Ca3S2Te (P-3m1)

This crystal was modelled from Ba3S2Te (P-3m1) by replacing Ba by Ca.

The geometry is from r2SCAN (VASP, 520 eV cutoff) under symmetry constraints. Single-point runs followed with the hybrid HSE06 (VASP).

Computing times, on virtual CPUs of a shared Intel Xeon server
Method | k-points | One run
r2SCAN (VASP) | 7×7×3 | not given
TASK (GPAW) | 7×7×3 | 3.3 min on 2 CPUs
TASK (GPAW, second run) | 7×7×3 | 3.5 min on 2 CPUs
HSE06 (VASP) | 4×4×2 | not given
SOGGA11-X (VASP) | 4×4×2 | not given
One run is the wall time to compute the 6-atom cell from scratch, at fixed geometry with those k-points, plus any analysis of its bands, orbitals and charges, which differs between methods.

Spin-orbit coupling is left out of the gap, though the crystal holds Te. The formation energy's elemental references include the S8 molecule. A mobility here is the drift mobility that phonons alone allow, with no impurities, defects or alloy disorder; a Hall mobility can be 0.6 to 2 times that. It is from the Boltzmann equation at the r2SCAN geometry, with bands fitted to a separate HSE06 run and spin–orbit coupling added. The phonons and couplings are PBEsol's, as the program for them takes no meta-GGA. The phonons are adjusted to match the speeds of sound and zone-centre vibrations of r2SCAN (VASP), and PBEsol's permittivity is lowered by a rule tuned to measured ones. In tests with r2SCAN the mobility was 0.7 to 1.2 times the highest measured one for the purest crystals (Si, Ge, GaAs and InP). Across 33 crystals this ratio was typically 1.3, as it was with PBEsol, and between 0.8 and 5 in four cases out of five. A change of under about 10% can be numerical.

data_Ca3S2Te
_symmetry_space_group_name_H-M 'P-3m1'
_symmetry_Int_Tables_number 164
_cell_length_a 4.184
_cell_length_b 4.184
_cell_length_c 10.326
_cell_angle_alpha 90
_cell_angle_beta 90
_cell_angle_gamma 120
loop_
_atom_site_label
_atom_site_fract_x
_atom_site_fract_y
_atom_site_fract_z
S1 0.6667 0.3333 0.1555
Te1 0 0 0.5
Ca1 0 0 0
Ca2 0.3333 0.6667 0.3103

At 0 K, r2SCAN finds no imaginary vibration at the zone centre.

Band gap (eV): r2SCAN gives 1.63, HSE06 gives 2.07
Formation energy (eV/atom): r2SCAN gives −2.233
Volume per atom (Å³): r2SCAN gives 26.09
Electron mobility at 300 K (mean over directions), in cm²/(V s): r2SCAN gives 73.6

In r2SCAN the gap is indirect; the valence edge is mainly Te p; the conduction edge is mainly Ca d. SOGGA11-X typically makes a semiconductor's gap 1.6 eV too wide. The hybrid SOGGA11-X in the program VASP disagrees on the band gap, giving 3.79 eV. PBEsol+D3(BJ) in the program GPAW disagrees on the band gap, giving 0.92 eV.